Relaxed structures: Nb4CN2

Films of Nb4CN2 with (100) faces were cut to different thicknesses. Each has the bulk's composition, and bare surfaces. Indices refer to the conventional cell of the ordered crystal (I4/mmm). The in-plane lattice was held at the bulk's, and all atoms relaxed.

Nb4CN2 (I4/mmm), relaxed in PBE (Quantum ESPRESSO):
{"group": "I4/mmm", "cell": {"a": 4.429, "c": 8.738}, "sites": [["C", "2a", 0, 0, 0], ["N", "4d", 0, 0.5, 0.25], ["Nb", "4c", 0, 0.5, 0], ["Nb", "4e", 0, 0, 0.2421]]}

The (100) surface of Nb4CN2 (I4/mmm), 4.4 Å film, relaxed in PBE (Quantum ESPRESSO):
14
Lattice="8.7382 0 0 0 4.4291 0 0 0 15.213" pbc="T T F"
C 4.369 2.215 6.263
N 2.14 0 6.391
N 6.598 0 6.391
Nb 4.369 0 6.565
Nb 2.286 2.215 6.645
Nb 6.452 2.215 6.645
Nb 0 0 6.695
Nb 4.369 2.215 8.518
Nb 2.083 0 8.568
Nb 6.655 0 8.568
Nb 0 2.215 8.648
N 2.229 2.215 8.822
N 6.509 2.215 8.822
C 0 0 8.95

The (100) surface of Nb4CN2 (I4/mmm), 6.6 Å film, relaxed in PBE (Quantum ESPRESSO):
21
Lattice="8.7382 0 0 0 4.4291 0 0 0 17.4261" pbc="T T F"
C 4.369 2.215 6.324
N 2.137 0 6.414
N 6.602 0 6.414
Nb 0 0 6.639
Nb 4.369 0 6.562
Nb 2.298 2.215 6.643
Nb 6.441 2.215 6.643
C 0 0 8.713
Nb 2.194 0 8.713
Nb 6.544 0 8.713
Nb 0 2.215 8.713
N 2.179 2.215 8.713
Nb 4.369 2.215 8.713
N 6.559 2.215 8.713
Nb 0 0 10.787
Nb 2.298 2.215 10.783
Nb 6.441 2.215 10.783
Nb 4.369 0 10.864
N 2.137 0 11.012
N 6.602 0 11.012
C 4.369 2.215 11.102

The (100) surface of Nb4CN2 (I4/mmm), 8.9 Å film, relaxed in PBE (Quantum ESPRESSO):
28
Lattice="8.7382 0 0 0 4.4291 0 0 0 19.6391" pbc="T T F"
C 4.369 2.215 6.304
N 2.132 0 6.408
N 6.606 0 6.408
Nb 0 0 6.644
Nb 4.369 0 6.551
Nb 2.292 2.215 6.659
Nb 6.446 2.215 6.659
C 0 0 8.727
Nb 2.177 0 8.681
Nb 6.562 0 8.681
Nb 0 2.215 8.706
N 2.183 2.215 8.742
Nb 4.369 2.215 8.708
N 6.555 2.215 8.742
Nb 0 0 10.931
N 2.186 0 10.897
Nb 4.369 0 10.933
N 6.552 0 10.897
C 4.369 2.215 10.912
Nb 2.193 2.215 10.958
Nb 6.546 2.215 10.958
Nb 2.077 0 12.98
Nb 6.661 0 12.98
Nb 4.369 2.215 12.995
Nb 0 2.215 13.089
N 2.237 2.215 13.231
N 6.502 2.215 13.231
C 0 0 13.335

The (100) surface of Nb4CN2 (I4/mmm), 11.1 Å film, relaxed in PBE (Quantum ESPRESSO):
35
Lattice="8.7382 0 0 0 4.4291 0 0 0 21.8521" pbc="T T F"
C 4.369 2.215 6.319
N 2.133 0 6.39
N 6.605 0 6.39
Nb 0 0 6.641
Nb 4.369 0 6.553
Nb 2.296 2.215 6.669
Nb 6.443 2.215 6.669
C 0 0 8.71
Nb 2.177 0 8.693
Nb 6.561 0 8.693
Nb 0 2.215 8.717
N 2.184 2.215 8.746
Nb 4.369 2.215 8.701
N 6.555 2.215 8.746
Nb 0 0 10.926
N 2.169 0 10.926
Nb 4.369 0 10.926
N 6.569 0 10.926
Nb 2.258 2.215 10.926
C 4.369 2.215 10.926
Nb 6.48 2.215 10.926
C 0 0 13.143
Nb 0 2.215 13.135
N 2.184 2.215 13.106
N 6.555 2.215 13.106
Nb 2.177 0 13.159
Nb 6.561 0 13.159
Nb 4.369 2.215 13.151
Nb 0 0 15.212
Nb 2.296 2.215 15.183
Nb 6.443 2.215 15.183
Nb 4.369 0 15.299
N 2.133 0 15.462
N 6.605 0 15.462
C 4.369 2.215 15.534
